Computed properties of La2AgF8 (C2/m)

The starting structure is a calculated one from the Alexandria database (agm005939094).

The geometry is from r2SCAN (our DFT code, 500 eV cutoff) under symmetry constraints. Values from PBEsol (our DFT code) and the machine-learned potential SevenNet-l3i5 follow a separate relaxation.

Computing times, on virtual CPUs of a shared AMD EPYC server
Method | k-points | One run
r2SCAN (our DFT code) | 6×6×8 | 1.7 min on 1 CPU
r2SCAN (VASP) | 6×6×8 | not given
PBEsol (our DFT code) | 6×6×8 | 66 s on 1 CPU
r2SCAN+SOC (our DFT code) | 6×6×8 | 1.7 min on 2 CPUs
HSE06 (our DFT code) | 6×6×8 | 52 s on 8 CPUs
HISS (our DFT code) | 6×6×8 | 81 s on 8 CPUs
SevenNet-l3i5 | n/a | under 1 s on 1 CPU
One run is the wall time to compute the 11-atom cell from scratch, at fixed geometry with those k-points, plus any analysis of its bands, orbitals and charges, which differs between methods.

The density of states is a broadened average over interpolated bands, and can be 20% or more from the value at the Fermi level itself.

The crystal is monoclinic, C2/m (No. 12), with a = 7.569 Å, b = 11.334 Å, c = 4.423 Å, β = 105.5°. Its sites are F 4h (0, 0.2607, 1/2), 4i (0.627, 0, 0.281), 8j (0.187, 0.1399, 0.067); Ag 2a (0, 0, 0); La 4g (0, 0.3298, 0).

Formation energy (eV/atom): r2SCAN gives −3.501, PBEsol gives −3.226, SevenNet-l3i5 gives −3.312
Volume per atom (Å³): r2SCAN gives 16.62, PBEsol gives 16.70, SevenNet-l3i5 gives 17.39
Bulk modulus (GPa): PBEsol gives 37, SevenNet-l3i5 gives 33
Density of states within 0.4 eV of E_F (states/eV per atom): r2SCAN gives 0.25, PBEsol gives 0.25
Shear modulus (GPa): PBEsol gives 19, SevenNet-l3i5 gives 17
Debye temperature from elasticity (K): PBEsol gives 256, SevenNet-l3i5 gives 244
Highest phonon at Γ (cm⁻¹): PBEsol gives 442, SevenNet-l3i5 gives 400

It has no band gap in r2SCAN, and the states at the Fermi level are mainly Ag d and F p. It has none in HSE06 or HISS either.

At 0 K, PBEsol finds no imaginary vibration at the zone centre.